Relaxed structures: Mg4SiGe

Films of Mg4SiGe with (101) faces were cut to different thicknesses. Each has the bulk's composition, and bare surfaces. Indices refer to the conventional cell of the ordered crystal (P4/mmm). On the cubic axes of the simpler crystal in which Si and Ge aren't told apart, (101) is of the type {111}. The in-plane lattice was held at the bulk's, and all atoms relaxed.

Mg4SiGe (P4/mmm), relaxed in LDA (VASP):
{"group": "P4/mmm", "cell": {"a": 4.441, "c": 6.274}, "sites": [["Ge", "1a", 0, 0, 0], ["Mg", "4i", 0, 0.5, 0.2508], ["Si", "1d", 0.5, 0.5, 0.5]]}

The (101) surface of Mg4SiGe (P4/mmm), 3.6 Å film, relaxed in LDA (VASP):
6
Lattice="7.687 0 0 0 4.4412 0 0 0 14.8167" pbc="T T F"
Mg 0.001 0 6.638
Mg 3.835 2.221 6.64
Ge 5.121 0 7.408
Si 1.278 2.221 7.408
Mg 2.554 0 8.178
Mg 6.407 2.221 8.177

The (101) surface of Mg4SiGe (P4/mmm), 7.2 Å film, relaxed in LDA (VASP):
12
Lattice="7.687 0 0 0 4.4412 0 0 0 18.4379" pbc="T T F"
Mg 0 0 6.677
Mg 3.834 2.221 6.676
Ge 5.12 0 7.331
Si 1.275 2.221 7.35
Mg 2.553 0 8.347
Mg 6.404 2.221 8.347
Mg 5.123 0 10.091
Mg 1.272 2.221 10.091
Ge 2.556 0 11.107
Si 6.401 2.221 11.087
Mg 7.676 0 11.761
Mg 3.843 2.221 11.761

The (101) surface of Mg4SiGe (P4/mmm), 10.9 Å film, relaxed in LDA (VASP):
18
Lattice="7.687 0 0 0 4.4412 0 0 0 22.059" pbc="T T F"
Mg 7.684 0 6.67
Mg 3.834 2.221 6.672
Ge 5.12 0 7.337
Si 1.274 2.221 7.351
Mg 2.552 0 8.324
Mg 6.403 2.221 8.328
Mg 5.122 0 10.11
Mg 1.27 2.221 10.106
Ge 2.555 0 11.03
Si 6.399 2.221 11.03
Mg 7.675 0 11.949
Mg 3.84 2.221 11.953
Mg 2.558 0 13.735
Mg 6.394 2.221 13.731
Ge 7.678 0 14.722
Si 3.836 2.221 14.708
Mg 5.113 0 15.389
Mg 1.276 2.221 15.387

The (101) surface of Mg4SiGe (P4/mmm), 14.5 Å film, relaxed in LDA (VASP):
24
Lattice="7.687 0 0 0 4.4412 0 0 0 25.6802" pbc="T T F"
Mg 7.683 0 6.669
Mg 3.832 2.221 6.67
Ge 5.118 0 7.334
Si 1.273 2.221 7.351
Mg 2.551 0 8.323
Mg 6.402 2.221 8.326
Mg 5.12 0 10.107
Mg 1.27 2.221 10.105
Ge 2.555 0 11.031
Si 6.397 2.221 11.029
Mg 7.675 0 11.929
Mg 3.839 2.221 11.935
Mg 6.393 2.221 13.745
Mg 2.557 0 13.751
Ge 7.677 0 14.649
Si 3.834 2.221 14.651
Mg 5.111 0 15.573
Mg 1.275 2.221 15.576
Mg 7.68 0 17.357
Mg 3.829 2.221 17.354
Ge 5.113 0 18.346
Si 1.272 2.221 18.329
Mg 2.548 0 19.012
Mg 6.399 2.221 19.011
